Relaxed structures: CdZn3F8

In CdZn3F8, every Zn atom was replaced by Be or Mg. Each began in the structure of CdZn3F8, and the atoms and the lattice relaxed within its symmetry.

CdZn3F8 (C2/m), relaxed in revPBE+D3(BJ) (CP2K):
{"group": "C2/m", "cell": {"a": 9.572, "b": 6.624, "c": 4.933, "beta": 90.64}, "sites": [["Cd", "2d", 0, 0.5, 0.5], ["F", "4i", 0.1468, 0.5, 0.1521], ["F", "4i", 0.1528, 0, 0.2014], ["F", "8j", 0.1067, 0.2303, 0.6939], ["Zn", "2c", 0, 0, 0.5], ["Zn", "4e", 0.25, 0.25, 0]]}

CdMg3F8 (C2/m), relaxed in PBEsol (VASP):
{"group": "C2/m", "cell": {"a": 9.37, "b": 6.359, "c": 4.803, "beta": 90.72}, "sites": [["Cd", "2d", 0, 0.5, 0.5], ["F", "4i", 0.1497, 0.5, 0.1521], ["F", "4i", 0.155, 0, 0.2055], ["F", "8j", 0.1052, 0.2242, 0.7008], ["Mg", "2c", 0, 0, 0.5], ["Mg", "4e", 0.25, 0.25, 0]]}

CdMg3F8 (C2/m), relaxed in revPBE+D3(BJ) (CP2K):
{"group": "C2/m", "cell": {"a": 9.482, "b": 6.546, "c": 4.879, "beta": 90.63}, "sites": [["Cd", "2d", 0, 0.5, 0.5], ["F", "4i", 0.1483, 0.5, 0.151], ["F", "4i", 0.1536, 0, 0.2025], ["F", "8j", 0.106, 0.2261, 0.6965], ["Mg", "2c", 0, 0, 0.5], ["Mg", "4e", 0.25, 0.25, 0]]}
